Relaxed structures: NpAu2Si2

Films of NpAu2Si2 with (100) faces were cut to different thicknesses. Each has the bulk's composition, and bare surfaces. The in-plane lattice was held at the bulk's, and all atoms relaxed.

The (100) surface of NpAu2Si2 (I4/mmm), 4.2 Å film, spin-polarized, relaxed in PBEsol (VASP):
10
Lattice="10.3485 0 0 0 4.1567 0 0 0 15.0789" pbc="T T F"
Au 2.658 0 6.376
Au 7.691 0 6.376
Si 1.288 2.078 6.524
Si 9.06 2.078 6.524
Np 5.174 2.078 6.93
Np 0 0 8.149
Si 3.886 0 8.555
Si 6.463 0 8.555
Au 2.516 2.078 8.703
Au 7.832 2.078 8.703

The (100) surface of NpAu2Si2 (I4/mmm), 8.3 Å film, spin-polarized, relaxed in PBEsol (VASP):
20
Lattice="10.3485 0 0 0 4.1567 0 0 0 19.2366" pbc="T T F"
Si 1.171 2.078 6.422
Si 9.177 2.078 6.422
Au 2.5 0 6.485
Au 7.849 0 6.485
Np 5.174 2.078 6.736
Si 4.024 0 8.515
Si 6.325 0 8.515
Au 2.508 2.078 8.61
Au 7.84 2.078 8.61
Np 0 0 8.663
Au 2.666 0 10.627
Au 7.683 0 10.627
Np 5.174 2.078 10.574
Si 1.151 2.078 10.722
Si 9.198 2.078 10.722
Np 0 0 12.501
Si 4.003 0 12.814
Si 6.346 0 12.814
Au 2.674 2.078 12.751
Au 7.674 2.078 12.751
